Relaxed structures: SiGeO4

In SiGeO4, every Ge atom was replaced by Ti, Sn or Hf. Each began in the structure of SiGeO4, and the atoms and the lattice relaxed within its symmetry.

SiGeO4 (Pnc2), relaxed in optB86b-vdW (VASP):
{"group": "Pnc2", "cell": {"a": 4.67, "b": 4.217, "c": 5.213}, "sites": [["Ge", "2b", 0.5, 0, 0.8403], ["O", "4c", 0.1594, 0.7397, 0.3863], ["O", "4c", 0.3176, 0.2225, 0.1165], ["Si", "2a", 0, 0, 0.1541]]}

SiGeO4 (Pnc2), relaxed in rMS-RPBEl (VASP):
{"group": "Pnc2", "cell": {"a": 4.669, "b": 4.228, "c": 5.222}, "sites": [["Ge", "2b", 0.5, 0, 0.8422], ["O", "4c", 0.1598, 0.7381, 0.3851], ["O", "4c", 0.3181, 0.2221, 0.1177], ["Si", "2a", 0, 0, 0.1522]]}

SiGeO4 (Pnc2), relaxed in HSE06 (our DFT code):
{"group": "Pnc2", "cell": {"a": 4.622, "b": 4.189, "c": 5.165}, "sites": [["Ge", "2b", 0.5, 0, 0.8413], ["O", "4c", 0.1594, 0.7383, 0.3851], ["O", "4c", 0.3184, 0.2216, 0.1177], ["Si", "2a", 0, 0, 0.153]]}

SiGeO4 (Pnc2), relaxed in LDA (SIESTA):
{"group": "Pnc2", "cell": {"a": 4.642, "b": 4.175, "c": 5.165}, "sites": [["Ge", "2b", 0.5, 0, 0.837], ["O", "4c", 0.159, 0.742, 0.3891], ["O", "4c", 0.3155, 0.223, 0.1146], ["Si", "2a", 0, 0, 0.1554]]}

TiSiO4 (Pnc2), relaxed in optB86b-vdW (VASP):
{"group": "Pnc2", "cell": {"a": 4.741, "b": 4.387, "c": 5.191}, "sites": [["O", "4c", 0.1568, 0.7423, 0.3916], ["O", "4c", 0.3103, 0.206, 0.1239], ["Si", "2a", 0, 0, 0.1554], ["Ti", "2b", 0.5, 0, 0.8135]]}

TiSiO4 (Pnc2), relaxed in r2SCAN+D3(BJ)-ATM (our DFT code):
{"group": "Pnc2", "cell": {"a": 4.709, "b": 4.36, "c": 5.157}, "sites": [["O", "4c", 0.156, 0.7424, 0.391], ["O", "4c", 0.3098, 0.2054, 0.1245], ["Si", "2a", 0, 0, 0.155], ["Ti", "2b", 0.5, 0, 0.814]]}

TiSiO4 (Pnc2), relaxed in rMS-RPBEl (VASP):
{"group": "Pnc2", "cell": {"a": 4.762, "b": 4.404, "c": 5.217}, "sites": [["O", "4c", 0.1558, 0.7414, 0.3899], ["O", "4c", 0.3099, 0.205, 0.1246], ["Si", "2a", 0, 0, 0.1538], ["Ti", "2b", 0.5, 0, 0.8172]]}

TiSiO4 (Pnc2), relaxed in HSE06 (our DFT code):
{"group": "Pnc2", "cell": {"a": 4.701, "b": 4.352, "c": 5.159}, "sites": [["O", "4c", 0.1564, 0.7413, 0.3901], ["O", "4c", 0.3107, 0.206, 0.1247], ["Si", "2a", 0, 0, 0.1543], ["Ti", "2b", 0.5, 0, 0.8161]]}

SnSiO4 (Pnc2), unstable to distortion according to a learned potential, relaxed in optB86b-vdW (VASP):
{"group": "Pnc2", "cell": {"a": 4.878, "b": 4.492, "c": 5.445}, "sites": [["O", "4c", 0.1513, 0.748, 0.8868], ["O", "4c", 0.298, 0.199, 0.1164], ["Si", "2a", 0, 0, 0.1713], ["Sn", "2b", 0.5, 0, 0.8223]]}

SnSiO4 (Pnc2), unstable to distortion according to a learned potential, relaxed in r2SCAN+D3(BJ)-ATM (our DFT code):
{"group": "Pnc2", "cell": {"a": 4.819, "b": 4.464, "c": 5.42}, "sites": [["O", "4c", 0.1523, 0.7477, 0.8844], ["O", "4c", 0.2978, 0.1992, 0.1168], ["Si", "2a", 0, 0, 0.1742], ["Sn", "2b", 0.5, 0, 0.8234]]}

SnSiO4 (Pnc2), unstable to distortion according to a learned potential, relaxed in rMS-RPBEl (VASP):
{"group": "Pnc2", "cell": {"a": 4.861, "b": 4.515, "c": 5.51}, "sites": [["O", "4c", 0.153, 0.7473, 0.8828], ["O", "4c", 0.2971, 0.1989, 0.1166], ["Si", "2a", 0, 0, 0.1763], ["Sn", "2b", 0.5, 0, 0.8249]]}

SnSiO4 (Pnc2), unstable to distortion according to a learned potential, relaxed in HSE06 (our DFT code):
{"group": "Pnc2", "cell": {"a": 4.808, "b": 4.464, "c": 5.435}, "sites": [["O", "4c", 0.1526, 0.7483, 0.8831], ["O", "4c", 0.2981, 0.1992, 0.1172], ["Si", "2a", 0, 0, 0.1753], ["Sn", "2b", 0.5, 0, 0.8242]]}

SnSiO4 (Pnc2), unstable to distortion according to a learned potential, relaxed in LDA (SIESTA):
{"group": "Pnc2", "cell": {"a": 4.864, "b": 4.46, "c": 5.344}, "sites": [["O", "4c", 0.1496, 0.7475, 0.8927], ["O", "4c", 0.2976, 0.1967, 0.1156], ["Si", "2a", 0, 0, 0.1667], ["Sn", "2b", 0.5, 0, 0.8166]]}

HfSiO4 (P4/nbm), relaxed in optB86b-vdW (VASP):
{"group": "P4/nbm", "origin": 2, "cell": {"a": 5.056, "c": 4.517}, "sites": [["Hf", "2a", 0.25, 0.25, 0], ["O", "8m", 0.075, 0.575, 0.7466], ["Si", "2d", 0.25, 0.75, 0.5]]}

HfSiO4 (P4/nbm), relaxed in r2SCAN+D3(BJ)-ATM (our DFT code):
{"group": "P4/nbm", "origin": 2, "cell": {"a": 5.054, "c": 4.492}, "sites": [["Hf", "2a", 0.25, 0.25, 0], ["O", "8m", 0.0766, 0.5766, 0.7452], ["Si", "2d", 0.25, 0.75, 0.5]]}

HfSiO4 (P4/nbm), relaxed in rMS-RPBEl (VASP):
{"group": "P4/nbm", "origin": 2, "cell": {"a": 5.073, "c": 4.526}, "sites": [["Hf", "2a", 0.25, 0.25, 0], ["O", "8m", 0.0756, 0.5756, 0.7464], ["Si", "2d", 0.25, 0.75, 0.5]]}

HfSiO4 (P4/nbm), relaxed in HSE06 (our DFT code):
{"group": "P4/nbm", "origin": 2, "cell": {"a": 5.057, "c": 4.496}, "sites": [["Hf", "2a", 0.25, 0.25, 0], ["O", "8m", 0.0768, 0.5768, 0.7451], ["Si", "2d", 0.25, 0.75, 0.5]]}

HfSiO4 (Pnc2), held on the lattice of SiGeO4, relaxed in r2SCAN (our DFT code):
{"group": "Pnc2", "cell": {"a": 4.632, "b": 4.193, "c": 5.176}, "sites": [["Hf", "2b", 0.5, 0, 0.7934], ["O", "4c", 0.157, 0.7338, 0.908], ["O", "4c", 0.2948, 0.1899, 0.1103], ["Si", "2a", 0, 0, 0.1701]]}

HfSiO4 (Pnc2), held on the lattice of SiGeO4, relaxed in PBEsol (our DFT code):
{"group": "Pnc2", "cell": {"a": 4.649, "b": 4.205, "c": 5.19}, "sites": [["Hf", "2b", 0.5, 0, 0.7937], ["O", "4c", 0.1574, 0.7342, 0.9087], ["O", "4c", 0.2956, 0.1903, 0.1099], ["Si", "2a", 0, 0, 0.1691]]}

HfSiO4 (Pnc2), held on the lattice of SiGeO4, relaxed in optB86b-vdW (VASP):
{"group": "Pnc2", "cell": {"a": 4.67, "b": 4.217, "c": 5.213}, "sites": [["Hf", "2b", 0.5, 0, 0.7957], ["O", "4c", 0.1577, 0.7348, 0.9076], ["O", "4c", 0.2957, 0.1916, 0.1101], ["Si", "2a", 0, 0, 0.169]]}

HfSiO4 (Pnc2), held on the lattice of SiGeO4, relaxed in r2SCAN+D3(BJ)-ATM (our DFT code):
{"group": "Pnc2", "cell": {"a": 4.625, "b": 4.186, "c": 5.168}, "sites": [["Hf", "2b", 0.5, 0, 0.7929], ["O", "4c", 0.1573, 0.7334, 0.9085], ["O", "4c", 0.2947, 0.1898, 0.1099], ["Si", "2a", 0, 0, 0.1702]]}

HfSiO4 (Pnc2), held on the lattice of SiGeO4, relaxed in rMS-RPBEl (VASP):
{"group": "Pnc2", "cell": {"a": 4.669, "b": 4.229, "c": 5.219}, "sites": [["Hf", "2b", 0.5, 0, 0.7975], ["O", "4c", 0.1558, 0.737, 0.9057], ["O", "4c", 0.297, 0.1915, 0.1122], ["Si", "2a", 0, 0, 0.1666]]}

HfSiO4 (Pnc2), held on the lattice of SiGeO4, relaxed in HSE06 (our DFT code):
{"group": "Pnc2", "cell": {"a": 4.622, "b": 4.189, "c": 5.165}, "sites": [["Hf", "2b", 0.5, 0, 0.7933], ["O", "4c", 0.1571, 0.7335, 0.9084], ["O", "4c", 0.2949, 0.1892, 0.1099], ["Si", "2a", 0, 0, 0.1702]]}
